Relaxed structures: Ta2WMoP4

One point defect at a time was put into Ta2WMoP4: P vacancy (next to 1 Mo, 2 Ta and 3 W); Mo-on-Ta antisite (site 1 of 2). The perfect cell has 24 atoms. Its lattice was held, and the atoms relaxed.

A neutral P vacancy (next to 1 Mo, 2 Ta and 3 W) in Ta2WMoP4 (Cm), 24-atom cell, relaxed in r2SCAN (VASP):
23
Lattice="-4.3192 -4.9143 0.0053 -4.3192 4.9143 0.0053 1.1059 0 -8.549" pbc="T T T"
W -3.268 -1.667 -8.514
W -3.268 1.667 -8.514
P -3.782 0 -6.852
P -3.855 -3.326 -6.835
P -3.855 3.326 -6.835
Mo -1.387 0 -6.451
Mo -5.669 -1.642 -6.41
Mo -5.669 1.642 -6.41
P -1.897 -1.628 -4.649
P -6.223 0 -4.644
P -1.897 1.628 -4.649
Ta -3.759 -3.268 -4.285
Ta -3.771 0 -4.292
Ta -3.759 3.268 -4.285
P -0.004 0 -2.453
P -4.322 -1.627 -2.43
P -4.322 1.627 -2.43
Ta -1.832 -1.603 -2.104
Ta -6.174 0 -2.091
Ta -1.832 1.603 -2.104
P -6.816 -1.698 -0.302
P -6.816 1.698 -0.302
W -8.576 0 -0.024

A neutral P vacancy (next to 1 Mo, 2 Ta and 3 W) in Ta2WMoP4 (Cm), 24-atom cell, relaxed in PBEsol (VASP):
23
Lattice="-4.3012 -4.8698 0.0249 -4.3012 4.8698 0.0249 1.1401 0 -8.5093" pbc="T T T"
W -3.205 -1.639 -8.454
W -3.205 1.639 -8.454
P -3.808 -3.293 -6.78
P -3.748 0 -6.78
P -3.808 3.293 -6.78
Mo -5.618 -1.628 -6.351
Mo -1.354 0 -6.417
Mo -5.618 1.628 -6.351
P -1.865 -1.61 -4.617
P -6.175 0 -4.592
P -1.865 1.61 -4.617
Ta -3.722 -3.238 -4.248
Ta -3.735 0 -4.249
Ta -3.722 3.238 -4.248
P -4.294 -1.616 -2.401
P 0.009 0 -2.449
P -4.294 1.616 -2.401
Ta -1.819 -1.584 -2.081
Ta -6.14 0 -2.052
Ta -1.819 1.584 -2.081
P -6.784 -1.68 -0.271
P -6.784 1.68 -0.271
W -8.549 0 0.013

A neutral Mo-on-Ta antisite (site 1 of 2) in Ta2WMoP4 (Cm), 24-atom cell, relaxed in r2SCAN (VASP):
24
Lattice="-4.3192 -4.9143 0.0053 -4.3192 4.9143 0.0053 1.1059 0 -8.549" pbc="T T T"
W -3.229 -1.645 -8.541
W 1.094 0 -8.541
W -3.229 1.645 -8.541
P -3.793 -3.275 -6.787
P -3.784 0 -6.795
P -3.793 3.275 -6.787
Mo -5.641 -1.634 -6.415
Mo -1.315 0 -6.419
Mo -5.641 1.634 -6.415
P -1.897 -1.638 -4.652
P -1.897 1.638 -4.652
P -6.216 0 -4.63
Ta -3.756 -3.275 -4.276
Ta -3.762 0 -4.29
Ta -3.756 3.275 -4.276
P -4.375 -1.619 -2.469
P -0.03 0 -2.474
P -4.375 1.619 -2.469
Ta -1.886 -1.64 -2.117
Mo -6.211 0 -2.112
Ta -1.886 1.64 -2.117
P -6.817 -1.62 -0.326
P -2.504 0 -0.313
P -6.817 1.62 -0.326

A neutral Mo-on-Ta antisite (site 1 of 2) in Ta2WMoP4 (Cm), 24-atom cell, relaxed in PBEsol (VASP):
24
Lattice="-4.3012 -4.8698 0.0249 -4.3012 4.8698 0.0249 1.1401 0 -8.5093" pbc="T T T"
W -3.177 -1.629 -8.482
W 1.127 0 -8.501
W -3.177 1.629 -8.482
P -3.749 -3.245 -6.73
P -3.741 0 -6.737
P -3.749 3.245 -6.73
Mo -5.59 -1.619 -6.357
Mo -1.282 0 -6.379
Mo -5.59 1.619 -6.357
P -1.866 -1.623 -4.621
P -6.168 0 -4.578
P -1.866 1.623 -4.621
Ta -3.719 -3.244 -4.235
Ta -3.724 0 -4.25
Ta -3.719 3.244 -4.235
P -0.017 0 -2.462
P -4.347 -1.603 -2.438
P -4.347 1.603 -2.438
Ta -1.869 -1.625 -2.098
Mo -6.175 0 -2.074
Ta -1.869 1.625 -2.098
P -6.786 -1.605 -0.295
P -2.491 0 -0.302
P -6.786 1.605 -0.295
